Relaxed structures: In3AlP3Sb

Biaxial strain was applied to In3AlP3Sb in the (100) plane. Positive strain is tensile. Indices refer to the conventional cell of the ordered crystal (Pmm2). The atoms and the rest of the lattice relaxed, so that the only stress is the imposed one.

In3AlP3Sb (Pmm2), relaxed in HSE06 (our DFT code):
{"group": "Pmm2", "cell": {"a": 4.226, "b": 8.379, "c": 5.967}, "sites": [["Al", "1b", 0, 0.5, 0.2103], ["In", "1a", 0, 0, 0.2644], ["In", "2h", 0.5, 0.2419, 0.7635], ["P", "1c", 0.5, 0, 0.5084], ["P", "2g", 0, 0.252, 0.0093], ["Sb", "1d", 0.5, 0.5, 0.4714]]}

In3AlP3Sb (Pmm2), relaxed in vdW-DF2 (VASP):
{"group": "Pmm2", "cell": {"a": 4.37, "b": 8.654, "c": 6.183}, "sites": [["Al", "1b", 0, 0.5, 0.2084], ["In", "1a", 0, 0, 0.2653], ["In", "2h", 0.5, 0.2432, 0.7632], ["P", "1c", 0.5, 0, 0.5112], ["P", "2g", 0, 0.2552, 0.0109], ["Sb", "1d", 0.5, 0.5, 0.467]]}

In3AlP3Sb (Pmm2), relaxed in revTPSS (VASP):
{"group": "Pmm2", "cell": {"a": 4.241, "b": 8.391, "c": 5.977}, "sites": [["Al", "1b", 0, 0.5, 0.2093], ["In", "1a", 0, 0, 0.265], ["In", "2h", 0.5, 0.2428, 0.7636], ["P", "1c", 0.5, 0, 0.5087], ["P", "2g", 0, 0.2525, 0.0098], ["Sb", "1d", 0.5, 0.5, 0.4703]]}

In3AlP3Sb (Pmm2), relaxed in r2SCAN50 (our DFT code):
{"group": "Pmm2", "cell": {"a": 4.18, "b": 8.295, "c": 5.92}, "sites": [["Al", "1b", 0, 0.5, 0.2111], ["In", "1a", 0, 0, 0.264], ["In", "2h", 0.5, 0.2417, 0.7631], ["P", "1c", 0.5, 0, 0.5079], ["P", "2g", 0, 0.2514, 0.0088], ["Sb", "1d", 0.5, 0.5, 0.4732]]}

In3AlP3Sb (Pmm2), relaxed in optB88-vdW (SIESTA):
{"group": "Pmm2", "cell": {"a": 4.294, "b": 8.508, "c": 6.054}, "sites": [["Al", "1b", 0, 0.5, 0.2115], ["In", "1a", 0, 0, 0.2636], ["In", "2h", 0.5, 0.2426, 0.7629], ["P", "1c", 0.5, 0, 0.5087], ["P", "2g", 0, 0.253, 0.0097], ["Sb", "1d", 0.5, 0.5, 0.471]]}

In3AlP3Sb (Pmm2), +1% biaxial strain in the (100) plane, relaxed in HSE06 (our DFT code):
{"group": "Pmm2", "cell": {"a": 4.199, "b": 8.463, "c": 6.026}, "sites": [["Al", "1b", 0, 0.5, 0.2096], ["In", "1a", 0, 0, 0.2631], ["In", "2h", 0.5, 0.2419, 0.762], ["P", "1c", 0.5, 0, 0.5097], ["P", "2g", 0, 0.2523, 0.0103], ["Sb", "1d", 0.5, 0.5, 0.473]]}

In3AlP3Sb (Pmm2), +1% biaxial strain in the (100) plane, relaxed in PBEsol (our DFT code):
{"group": "Pmm2", "cell": {"a": 4.185, "b": 8.439, "c": 5.998}, "sites": [["Al", "1b", 0, 0.5, 0.2088], ["In", "1a", 0, 0, 0.263], ["In", "2h", 0.5, 0.2414, 0.7622], ["P", "1c", 0.5, 0, 0.5094], ["P", "2g", 0, 0.2517, 0.0104], ["Sb", "1d", 0.5, 0.5, 0.4736]]}

In3AlP3Sb (Pmm2), +1% biaxial strain in the (100) plane, relaxed in r2SCAN (our DFT code):
{"group": "Pmm2", "cell": {"a": 4.204, "b": 8.471, "c": 6.032}, "sites": [["Al", "1b", 0, 0.5, 0.2096], ["In", "1a", 0, 0, 0.2629], ["In", "2h", 0.5, 0.2418, 0.762], ["P", "1c", 0.5, 0, 0.5097], ["P", "2g", 0, 0.2525, 0.0105], ["Sb", "1d", 0.5, 0.5, 0.4727]]}

In3AlP3Sb (Pmm2), +1% biaxial strain in the (100) plane, relaxed in revTPSS (VASP):
{"group": "Pmm2", "cell": {"a": 4.212, "b": 8.475, "c": 6.037}, "sites": [["Al", "1b", 0, 0.5, 0.2086], ["In", "1a", 0, 0, 0.2635], ["In", "2h", 0.5, 0.2428, 0.762], ["P", "1c", 0.5, 0, 0.5101], ["P", "2g", 0, 0.2528, 0.0109], ["Sb", "1d", 0.5, 0.5, 0.472]]}

In3AlP3Sb (Pmm2), +1% biaxial strain in the (100) plane, relaxed in r2SCAN50 (our DFT code):
{"group": "Pmm2", "cell": {"a": 4.153, "b": 8.378, "c": 5.98}, "sites": [["Al", "1b", 0, 0.5, 0.2105], ["In", "1a", 0, 0, 0.2626], ["In", "2h", 0.5, 0.2417, 0.7616], ["P", "1c", 0.5, 0, 0.5092], ["P", "2g", 0, 0.2516, 0.0099], ["Sb", "1d", 0.5, 0.5, 0.4749]]}

In3AlP3Sb (Pmm2), +2% biaxial strain in the (100) plane, relaxed in HSE06 (our DFT code):
{"group": "Pmm2", "cell": {"a": 4.175, "b": 8.547, "c": 6.086}, "sites": [["Al", "1b", 0, 0.5, 0.2091], ["In", "1a", 0, 0, 0.262], ["In", "2h", 0.5, 0.2419, 0.7606], ["P", "1c", 0.5, 0, 0.5109], ["P", "2g", 0, 0.2525, 0.0112], ["Sb", "1d", 0.5, 0.5, 0.4743]]}

In3AlP3Sb (Pmm2), +2% biaxial strain in the (100) plane, relaxed in PBEsol (our DFT code):
{"group": "Pmm2", "cell": {"a": 4.159, "b": 8.523, "c": 6.058}, "sites": [["Al", "1b", 0, 0.5, 0.2082], ["In", "1a", 0, 0, 0.2618], ["In", "2h", 0.5, 0.2414, 0.7608], ["P", "1c", 0.5, 0, 0.5107], ["P", "2g", 0, 0.252, 0.0114], ["Sb", "1d", 0.5, 0.5, 0.475]]}

In3AlP3Sb (Pmm2), +2% biaxial strain in the (100) plane, relaxed in r2SCAN (our DFT code):
{"group": "Pmm2", "cell": {"a": 4.18, "b": 8.555, "c": 6.092}, "sites": [["Al", "1b", 0, 0.5, 0.209], ["In", "1a", 0, 0, 0.2619], ["In", "2h", 0.5, 0.2418, 0.7607], ["P", "1c", 0.5, 0, 0.511], ["P", "2g", 0, 0.2528, 0.0114], ["Sb", "1d", 0.5, 0.5, 0.4741]]}

In3AlP3Sb (Pmm2), +2% biaxial strain in the (100) plane, relaxed in revTPSS (VASP):
{"group": "Pmm2", "cell": {"a": 4.186, "b": 8.559, "c": 6.097}, "sites": [["Al", "1b", 0, 0.5, 0.208], ["In", "1a", 0, 0, 0.2623], ["In", "2h", 0.5, 0.2428, 0.7605], ["P", "1c", 0.5, 0, 0.5115], ["P", "2g", 0, 0.2531, 0.0119], ["Sb", "1d", 0.5, 0.5, 0.4734]]}

In3AlP3Sb (Pmm2), +2% biaxial strain in the (100) plane, relaxed in r2SCAN50 (our DFT code):
{"group": "Pmm2", "cell": {"a": 4.129, "b": 8.461, "c": 6.039}, "sites": [["Al", "1b", 0, 0.5, 0.21], ["In", "1a", 0, 0, 0.2614], ["In", "2h", 0.5, 0.2416, 0.7602], ["P", "1c", 0.5, 0, 0.5104], ["P", "2g", 0, 0.2518, 0.0107], ["Sb", "1d", 0.5, 0.5, 0.4763]]}

In3AlP3Sb (Pmm2), +3% biaxial strain in the (100) plane, relaxed in HSE06 (our DFT code):
{"group": "Pmm2", "cell": {"a": 4.153, "b": 8.63, "c": 6.146}, "sites": [["Al", "1b", 0, 0.5, 0.2086], ["In", "1a", 0, 0, 0.2612], ["In", "2h", 0.5, 0.2419, 0.7595], ["P", "1c", 0.5, 0, 0.5121], ["P", "2g", 0, 0.2527, 0.0119], ["Sb", "1d", 0.5, 0.5, 0.4754]]}

In3AlP3Sb (Pmm2), +3% biaxial strain in the (100) plane, relaxed in PBEsol (our DFT code):
{"group": "Pmm2", "cell": {"a": 4.135, "b": 8.606, "c": 6.117}, "sites": [["Al", "1b", 0, 0.5, 0.2074], ["In", "1a", 0, 0, 0.2608], ["In", "2h", 0.5, 0.2414, 0.7596], ["P", "1c", 0.5, 0, 0.512], ["P", "2g", 0, 0.2522, 0.0122], ["Sb", "1d", 0.5, 0.5, 0.4763]]}

In3AlP3Sb (Pmm2), +3% biaxial strain in the (100) plane, relaxed in r2SCAN (our DFT code):
{"group": "Pmm2", "cell": {"a": 4.158, "b": 8.639, "c": 6.151}, "sites": [["Al", "1b", 0, 0.5, 0.2085], ["In", "1a", 0, 0, 0.261], ["In", "2h", 0.5, 0.2419, 0.7595], ["P", "1c", 0.5, 0, 0.5121], ["P", "2g", 0, 0.253, 0.0121], ["Sb", "1d", 0.5, 0.5, 0.4751]]}

In3AlP3Sb (Pmm2), +3% biaxial strain in the (100) plane, relaxed in vdW-DF2 (VASP):
{"group": "Pmm2", "cell": {"a": 4.306, "b": 8.913, "c": 6.369}, "sites": [["Al", "1b", 0, 0.5, 0.2063], ["In", "1a", 0, 0, 0.2636], ["In", "2h", 0.5, 0.2436, 0.7601], ["P", "1c", 0.5, 0, 0.515], ["P", "2g", 0, 0.2564, 0.0127], ["Sb", "1d", 0.5, 0.5, 0.4696]]}

In3AlP3Sb (Pmm2), +3% biaxial strain in the (100) plane, relaxed in revTPSS (VASP):
{"group": "Pmm2", "cell": {"a": 4.162, "b": 8.643, "c": 6.157}, "sites": [["Al", "1b", 0, 0.5, 0.2074], ["In", "1a", 0, 0, 0.2615], ["In", "2h", 0.5, 0.243, 0.7593], ["P", "1c", 0.5, 0, 0.5129], ["P", "2g", 0, 0.2534, 0.0127], ["Sb", "1d", 0.5, 0.5, 0.4744]]}

In3AlP3Sb (Pmm2), +3% biaxial strain in the (100) plane, relaxed in r2SCAN50 (our DFT code):
{"group": "Pmm2", "cell": {"a": 4.106, "b": 8.544, "c": 6.098}, "sites": [["Al", "1b", 0, 0.5, 0.2096], ["In", "1a", 0, 0, 0.2605], ["In", "2h", 0.5, 0.2416, 0.7591], ["P", "1c", 0.5, 0, 0.5115], ["P", "2g", 0, 0.252, 0.0114], ["Sb", "1d", 0.5, 0.5, 0.4775]]}

In3AlP3Sb (Pmm2), +3% biaxial strain in the (100) plane, relaxed in optB88-vdW (SIESTA):
{"group": "Pmm2", "cell": {"a": 4.219, "b": 8.764, "c": 6.236}, "sites": [["Al", "1b", 0, 0.5, 0.2084], ["In", "1a", 0, 0, 0.2607], ["In", "2h", 0.5, 0.2426, 0.7591], ["P", "1c", 0.5, 0, 0.5128], ["P", "2g", 0, 0.2539, 0.0124], ["Sb", "1d", 0.5, 0.5, 0.4751]]}

In3AlP3Sb (Pmm2), +3% biaxial strain in the (100) plane, other dimensions held, relaxed in HSE06 (our DFT code):
{"group": "Pmm2", "cell": {"a": 4.226, "b": 8.63, "c": 6.146}, "sites": [["Al", "1b", 0, 0.5, 0.2097], ["In", "1a", 0, 0, 0.2626], ["In", "2h", 0.5, 0.242, 0.7608], ["P", "1c", 0.5, 0, 0.5111], ["P", "2g", 0, 0.2528, 0.0106], ["Sb", "1d", 0.5, 0.5, 0.4739]]}

In3AlP3Sb (Pmm2), +3% biaxial strain in the (100) plane, other dimensions held, relaxed in PBEsol (our DFT code):
{"group": "Pmm2", "cell": {"a": 4.213, "b": 8.606, "c": 6.117}, "sites": [["Al", "1b", 0, 0.5, 0.2089], ["In", "1a", 0, 0, 0.2624], ["In", "2h", 0.5, 0.2415, 0.761], ["P", "1c", 0.5, 0, 0.5108], ["P", "2g", 0, 0.2523, 0.0108], ["Sb", "1d", 0.5, 0.5, 0.4745]]}

In3AlP3Sb (Pmm2), +3% biaxial strain in the (100) plane, other dimensions held, relaxed in r2SCAN (our DFT code):
{"group": "Pmm2", "cell": {"a": 4.231, "b": 8.639, "c": 6.151}, "sites": [["Al", "1b", 0, 0.5, 0.2095], ["In", "1a", 0, 0, 0.2625], ["In", "2h", 0.5, 0.242, 0.7608], ["P", "1c", 0.5, 0, 0.5111], ["P", "2g", 0, 0.2531, 0.0109], ["Sb", "1d", 0.5, 0.5, 0.4735]]}

In3AlP3Sb (Pmm2), +3% biaxial strain in the (100) plane, other dimensions held, relaxed in revTPSS (VASP):
{"group": "Pmm2", "cell": {"a": 4.241, "b": 8.643, "c": 6.157}, "sites": [["Al", "1b", 0, 0.5, 0.2087], ["In", "1a", 0, 0, 0.2631], ["In", "2h", 0.5, 0.243, 0.7607], ["P", "1c", 0.5, 0, 0.5117], ["P", "2g", 0, 0.2535, 0.0113], ["Sb", "1d", 0.5, 0.5, 0.4727]]}

In3AlP3Sb (Pmm2), +3% biaxial strain in the (100) plane, other dimensions held, relaxed in r2SCAN50 (our DFT code):
{"group": "Pmm2", "cell": {"a": 4.18, "b": 8.544, "c": 6.098}, "sites": [["Al", "1b", 0, 0.5, 0.2107], ["In", "1a", 0, 0, 0.262], ["In", "2h", 0.5, 0.2417, 0.7603], ["P", "1c", 0.5, 0, 0.5104], ["P", "2g", 0, 0.252, 0.0101], ["Sb", "1d", 0.5, 0.5, 0.476]]}
